Computed properties of Rb2TeBr3Cl3 (Cm)

This crystal was modelled from Rb2TeBr6 (I4/m) by replacing 50% of the Br by Cl in an ordered pattern.

Structure relaxed by r2SCAN in our DFT code. Also run on that structure: the hybrid HSE06 (VASP). Relaxed separately: PBEsol (our DFT code).

Computing times, on virtual CPUs of a shared AMD EPYC server
Method | k-points | One run
r2SCAN (our DFT code) | 5×5×5 | 2 min on 1 CPU
PBEsol (our DFT code) | 5×5×5 | 96 s on 1 CPU
r2SCAN+D3(BJ)-ATM (our DFT code) | 5×5×5 | 69 s on 1 CPU
HSE06 (VASP) | 3×3×3 | not given
DD-RSH-CAM+SOC (our DFT code) | 3×3×3 | 5.2 min on 4 CPUs
One run is the wall time to compute the 9-atom cell from scratch, at fixed geometry with those k-points, plus any analysis of its bands, orbitals and charges, which differs between methods. One run of DD-RSH-CAM+SOC (our DFT code) leaves out the run for its permittivity.

Spin-orbit coupling is left out of the properties listed below, though the crystal holds Te. The formation energy's elemental references include the Br2 molecule.

The crystal is monoclinic (Cm). Its primitive cell in extended XYZ format, in Å:
9
Lattice="-3.749 3.7444 5.2962 3.749 -3.7444 5.2962 3.7786 3.7739 -5.2962" pbc="T T T"
Cl 3.747 3.774 -2.744
Cl 3.747 3.774 2.744
Cl 5.548 1.692 0
Br 1.758 2.044 0
Br 1.985 1.71 5.296
Br -1.728 1.981 5.296
Rb 0.057 3.82 2.7
Rb 3.806 0.075 2.596
Te 7.5 0.03 0

At 0 K, r2SCAN finds a vibration that is very soft or unstable. Its r2SCAN energy of mixing from Rb2TeBr6 and Rb2TeCl6 in the I4/m structure is +5 meV/atom.

Property | r2SCAN | HSE06 | PBEsol
Band gap (eV) | 2.37 | 2.81 | 2.11
Formation energy (eV/atom) | −1.395 | n/a | −1.273
Volume per atom (Å³) | 33.30 | n/a | 32.26
Harmonic-mean hole mass (m_e) | 1.50 | n/a | 1.46
Long-wavelength refractive index | 1.86 | n/a | 1.94

In r2SCAN the gap is indirect; the valence edge is mainly Br p and Cl p; the conduction edge is mainly Te p and Br p. The hybrid DD-RSH-CAM+SOC in our DFT code disagrees on the band gap, giving 3.72 eV. The machine-learned potential SevenNet-l3i5 disagrees on the volume per atom, giving 35.96 Å³.